LuAlNb2O8 (Cm)

The starting structure is that of AlTaO4 (C2/m), with half of the Al replaced by Lu and Ta replaced by Nb in one ordered arrangement.

The geometry is from r2SCAN (VASP, 520 eV cutoff) under symmetry constraints. Single-point runs followed with the hybrid HSE06 (VASP). Values from PBE (VASP) and the machine-learned potential MACE-MPA-0 follow a separate relaxation.

Computing times, on virtual CPUs of a shared server
Method | k-points | One run
r2SCAN (VASP) | 7×7×4 | not given
r2SCAN (GPAW) | 7×7×4 | 12 min on 8 CPUs
PBE (VASP) | 7×7×4 | not given
rSCAN (VASP) | 7×7×4 | not given
HSE06 (VASP) | 4×4×2 | not given
MACE-MPA-0 | n/a | under 1 s on 1 CPU
One run is the wall time to compute the 12-atom cell from scratch, at fixed geometry with those k-points, plus any analysis of its bands, orbitals and charges, which differs between methods.

The crystal is monoclinic (Cm). Its primitive cell in extended XYZ format, in Å:
12
Lattice="6.3708 -1.9327 0.054 6.3708 1.9327 0.054 -2.0092 0 6.4946" pbc="T T T"
O 7.568 0 1.473
O 2.954 0 5.314
O -0.984 0 5.504
O 11.906 0 0.951
O 10.054 0 3.406
O 0.818 0 3.377
O 7.72 0 5.505
O 2.807 0 0.792
Al 0.911 0 5.228
Nb 0.877 0 1.565
Nb 9.921 0 5.187
Lu 9.843 0 1.314

Lu has 6 O at 2.10 to 2.31 Å; Al has 6 O at 1.85 to 2.06 Å.

Property | Method and value
Band gap (eV) | r2SCAN gives 3.58, HSE06 gives 4.76, PBE gives 3.20
Formation energy (eV/atom) | r2SCAN gives −3.198, PBE gives −2.927, MACE-MPA-0 gives −3.060
Volume per atom (Å³) | r2SCAN gives 13.36, PBE gives 13.68, MACE-MPA-0 gives 13.82
Bulk modulus (GPa) | MACE-MPA-0 gives 146
Harmonic-mean electron mass (m_e) | r2SCAN gives 1.254, PBE gives 1.275

In r2SCAN the gap is indirect; the valence edge is mainly O p; the conduction edge is mainly Nb d.

At 0 K, MACE-MPA-0 finds no imaginary vibration at the zone centre.